Relaxed structures: RbAuO

The amount of F in RbAuO was varied, by putting it in place of one O atom in cells of 36 and 12 atoms. In each cell the atoms and the lattice relaxed.

RbAuO (I4/mmm), relaxed in PBEsol (Quantum ESPRESSO):
{"group": "I4/mmm", "cell": {"a": 9.872, "c": 5.801}, "sites": [["Au", "8h", 0.1495, 0.1495, 0], ["O", "8i", 0, 0.29, 0], ["Rb", "8j", 0, 0.3053, 0.5]]}

F substituting for O in RbAuO (I4/mmm), 8.33% F, spin-polarized, relaxed in PBEsol (Quantum ESPRESSO):
{"group": "Imm2", "cell": {"a": 9.87, "b": 17.334, "c": 10.004}, "sites": [["Au", "4c", 0.1328, 0, 0.129], ["Au", "4c", 0.1515, 0, 0.8458], ["Au", "8e", 0.1482, 0.3309, 0.1491], ["Au", "8e", 0.1483, 0.3331, 0.851], ["F", "2a", 0, 0, 0.3537], ["O", "2a", 0, 0, 0.7099], ["O", "4c", 0.2062, 0.5, 0.4927], ["O", "4d", 0, 0.3303, 0.2893], ["O", "4d", 0, 0.3339, 0.7108], ["O", "8e", 0.2129, 0.1678, 0.5], ["Rb", "2b", 0, 0.5, 0.2992], ["Rb", "2b", 0, 0.5, 0.6886], ["Rb", "4c", 0.2102, 0, 0.5095], ["Rb", "4d", 0, 0.161, 0.3099], ["Rb", "4d", 0, 0.1662, 0.69], ["Rb", "8e", 0.1936, 0.333, 0.4986]]}

F substituting for O in RbAuO (I4/mmm), 25% F, spin-polarized, relaxed in PBEsol (Quantum ESPRESSO):
12
Lattice="0 0 -5.7359 4.9496 -5.1429 -2.868 -4.9496 -5.1429 -2.868" pbc="T T T"
Rb 0 -6.994 -8.604
Au -3.642 -6.459 -8.604
Au 3.642 -6.459 -8.604
Au -1.479 -8.713 -5.736
Au 1.479 -8.713 -5.736
O 0 -7.331 -5.736
Rb -2.042 -5.227 -5.736
Rb 2.042 -5.227 -5.736
F 0 -3.595 -5.736
O -2.092 -5.057 -2.868
O 2.092 -5.057 -2.868
Rb 0 -3.165 -2.868
